Relaxed structures: Zr2Sn6S11BrTe4

A second Br atom was put on S sites at different distances from the first, in Br-doped ZrSn3S6Te2. All runs used one cell of 24 atoms, in which the atoms and the lattice relaxed.

Zr2Sn6S11BrTe4 (Cm), relaxed in r2SCAN:
{"group": "Cm", "cell": {"a": 13.346, "b": 8.007, "c": 13.25, "beta": 112.76}, "sites": [["Br", "2a", 0.4564, 0.5, 0.3166], ["S", "2a", 0.1946, 0, 0.5678], ["S", "2a", 0.2015, 0.5, 0.0687], ["S", "2a", 0.4303, 0, 0.8183], ["S", "4b", 0.1859, 0.2254, 0.8028], ["S", "4b", 0.1949, 0.2782, 0.3036], ["S", "4b", 0.4286, 0.2781, 0.5656], ["S", "4b", 0.4348, 0.2228, 0.0642], ["Sn", "2a", 0.297, 0.5, 0.4456], ["Sn", "2a", 0.3079, 0, 0.9338], ["Sn", "4b", 0.3129, 0.2533, 0.1863], ["Sn", "4b", 0.3132, 0.2344, 0.6949], ["Te", "2a", 0.1528, 0.5, 0.5569], ["Te", "2a", 0.1568, 0, 0.0498], ["Te", "2a", 0.4558, 0.5, 0.834], ["Te", "2a", 0.4649, 0, 0.3355], ["Zr", "2a", 0.0693, 0, 0.6706], ["Zr", "2a", 0.0719, 0.5, 0.1675]]}

Zr2Sn6S11BrTe4 (Cm), relaxed in PBEsol:
{"group": "Cm", "cell": {"a": 13.19, "b": 7.98, "c": 12.997, "beta": 112.63}, "sites": [["Br", "2a", 0.4558, 0.5, 0.3212], ["S", "2a", 0.1959, 0, 0.5631], ["S", "2a", 0.2019, 0.5, 0.0644], ["S", "2a", 0.433, 0, 0.8211], ["S", "4b", 0.1829, 0.2266, 0.802], ["S", "4b", 0.1905, 0.2765, 0.3028], ["S", "4b", 0.4316, 0.2764, 0.5656], ["S", "4b", 0.4367, 0.2246, 0.0647], ["Sn", "2a", 0.2972, 0.5, 0.4456], ["Sn", "2a", 0.3063, 0, 0.935], ["Sn", "4b", 0.3124, 0.2537, 0.1866], ["Sn", "4b", 0.3145, 0.2331, 0.6947], ["Te", "2a", 0.1488, 0.5, 0.5582], ["Te", "2a", 0.1508, 0, 0.0513], ["Te", "2a", 0.4593, 0.5, 0.8359], ["Te", "2a", 0.4686, 0, 0.3381], ["Zr", "2a", 0.0718, 0, 0.6681], ["Zr", "2a", 0.0735, 0.5, 0.1651]]}

ZrSn3S5BrTe2 (Cm), close pair, relaxed in r2SCAN:
{"group": "Cm", "cell": {"a": 13.31, "b": 7.969, "c": 13.177, "beta": 109.26}, "sites": [["Br", "2a", 0.1801, 0, 0.5507], ["Br", "2a", 0.4542, 0.5, 0.3172], ["S", "2a", 0.2148, 0.5, 0.0742], ["S", "2a", 0.4221, 0, 0.8], ["S", "4b", 0.1837, 0.2205, 0.8019], ["S", "4b", 0.1926, 0.2782, 0.3026], ["S", "4b", 0.4278, 0.2784, 0.567], ["S", "4b", 0.439, 0.2197, 0.0616], ["Sn", "2a", 0.2962, 0.5, 0.4398], ["Sn", "2a", 0.3102, 0, 0.9321], ["Sn", "4b", 0.3169, 0.2453, 0.1882], ["Sn", "4b", 0.3175, 0.2588, 0.6982], ["Te", "2a", 0.1576, 0.5, 0.5648], ["Te", "2a", 0.1693, 0, 0.0616], ["Te", "2a", 0.448, 0.5, 0.8417], ["Te", "2a", 0.4588, 0, 0.3303], ["Zr", "2a", 0.0597, 0, 0.6829], ["Zr", "2a", 0.0737, 0.5, 0.1654]]}

ZrSn3S5BrTe2 (Cm), close pair, relaxed in PBEsol:
{"group": "Cm", "cell": {"a": 13.168, "b": 7.919, "c": 13.009, "beta": 110.07}, "sites": [["Br", "2a", 0.181, 0, 0.5498], ["Br", "2a", 0.4561, 0.5, 0.3207], ["S", "2a", 0.2136, 0.5, 0.0697], ["S", "2a", 0.4248, 0, 0.8049], ["S", "4b", 0.1807, 0.2244, 0.8012], ["S", "4b", 0.1894, 0.2757, 0.3008], ["S", "4b", 0.4291, 0.2766, 0.5652], ["S", "4b", 0.4393, 0.2214, 0.0616], ["Sn", "2a", 0.295, 0.5, 0.4408], ["Sn", "2a", 0.3071, 0, 0.9325], ["Sn", "4b", 0.3177, 0.2482, 0.1889], ["Sn", "4b", 0.3187, 0.2571, 0.6985], ["Te", "2a", 0.1489, 0.5, 0.5607], ["Te", "2a", 0.1635, 0, 0.0629], ["Te", "2a", 0.4553, 0.5, 0.8458], ["Te", "2a", 0.4675, 0, 0.3352], ["Zr", "2a", 0.0612, 0, 0.6814], ["Zr", "2a", 0.0759, 0.5, 0.1633]]}

ZrSn3S5BrTe2 (P1), middle pair, relaxed in r2SCAN:
24
Lattice="-6.6962 -3.9385 -0.0519 -6.6721 3.8962 0.0028 2.1927 3.8418 -12.5614" pbc="T T T"
Te 0.195 3.843 -11.872
S -3.398 2.106 -11.807
S -3.436 5.649 -11.737
S -6.997 3.82 -11.634
Zr -4.731 3.814 -10.463
Sn -7.86 1.818 -10.22
Sn -1.184 1.928 -10.22
S -5.702 2.034 -8.799
S -5.713 5.59 -8.787
Br -9.134 3.817 -8.562
Te -2.482 3.825 -8.438
Sn -6.484 3.796 -7.086
S -1.037 1.773 -5.529
S -7.655 2.113 -5.465
Te -4.095 3.893 -5.522
S -4.479 -0.058 -5.348
Zr -2.247 0.047 -4.149
Sn -5.683 -1.944 -4.031
Sn -5.508 1.881 -3.877
S -3.337 1.668 -2.453
Br -9.809 1.896 -2.475
S -6.52 -0.049 -2.432
Te -6.667 3.927 -2.148
Sn -4.558 0.129 -0.732

ZrSn3S5BrTe2 (P1), middle pair, relaxed in PBEsol:
24
Lattice="-6.6769 -3.9598 -0.1648 -6.6508 3.9156 -0.1292 1.9549 3.891 -12.147" pbc="T T T"
Te 0.133 3.88 -11.57
S -3.585 2.124 -11.494
S -7.118 3.853 -11.516
S -3.621 5.707 -11.42
Zr -4.941 3.858 -10.259
Sn -8.007 1.896 -10.064
Sn -1.34 1.905 -9.951
S -5.825 2.065 -8.652
S -5.831 5.657 -8.652
Br -9.247 3.865 -8.439
Te -2.75 3.866 -8.146
Sn -6.568 3.853 -6.959
Te -4.066 3.947 -5.528
S -1.18 1.804 -5.398
S -7.745 2.123 -5.433
S -4.554 -0.042 -5.339
Zr -2.385 0.037 -4.105
Sn -5.799 -1.893 -3.981
Sn -5.571 1.845 -3.855
Br -9.891 1.906 -2.602
S -3.352 1.709 -2.465
S -6.574 -0.028 -2.37
Te -6.853 3.931 -2.134
Sn -4.493 0.103 -0.779

ZrSn3S5BrTe2 (Cm), far pair, relaxed in r2SCAN:
{"group": "Cm", "cell": {"a": 13.208, "b": 7.946, "c": 13.429, "beta": 110.32}, "sites": [["Br", "2a", 0.0465, 0, 0.6826], ["Br", "2a", 0.0468, 0.5, 0.1821], ["S", "2a", 0.293, 0.5, 0.4236], ["S", "2a", 0.2931, 0, 0.9237], ["S", "4b", 0.0683, 0.2791, 0.9362], ["S", "4b", 0.0683, 0.2208, 0.4363], ["S", "4b", 0.3106, 0.2224, 0.6972], ["S", "4b", 0.3108, 0.2775, 0.1972], ["Sn", "2a", 0.2008, 0.5, 0.0608], ["Sn", "2a", 0.2009, 0, 0.5606], ["Sn", "4b", 0.1894, 0.2547, 0.8123], ["Sn", "4b", 0.1896, 0.2451, 0.3122], ["Te", "2a", 0.0471, 0, 0.1713], ["Te", "2a", 0.0473, 0.5, 0.6716], ["Te", "2a", 0.3436, 0.5, 0.9399], ["Te", "2a", 0.3439, 0, 0.4401], ["Zr", "2a", 0.4315, 0.5, 0.3304], ["Zr", "2a", 0.4315, 0, 0.8304]]}

ZrSn3S5BrTe2 (Cm), far pair, relaxed in PBEsol:
{"group": "Cm", "cell": {"a": 13.168, "b": 7.985, "c": 13.223, "beta": 112.39}, "sites": [["Br", "2a", 0.4554, 0.5, 0.3203], ["Br", "2a", 0.4554, 0, 0.8204], ["S", "2a", 0.2011, 0.5, 0.0689], ["S", "2a", 0.2012, 0, 0.5689], ["S", "4b", 0.1877, 0.2764, 0.3019], ["S", "4b", 0.1877, 0.2236, 0.8019], ["S", "4b", 0.4337, 0.222, 0.0652], ["S", "4b", 0.4337, 0.278, 0.5652], ["Sn", "2a", 0.2982, 0.5, 0.4428], ["Sn", "2a", 0.2982, 0, 0.9428], ["Sn", "4b", 0.3105, 0.2527, 0.1878], ["Sn", "4b", 0.3105, 0.2472, 0.6878], ["Te", "2a", 0.146, 0, 0.0546], ["Te", "2a", 0.146, 0.5, 0.5547], ["Te", "2a", 0.4635, 0.5, 0.835], ["Te", "2a", 0.4635, 0, 0.3351], ["Zr", "2a", 0.0718, 0.5, 0.1684], ["Zr", "2a", 0.0718, 0, 0.6684]]}
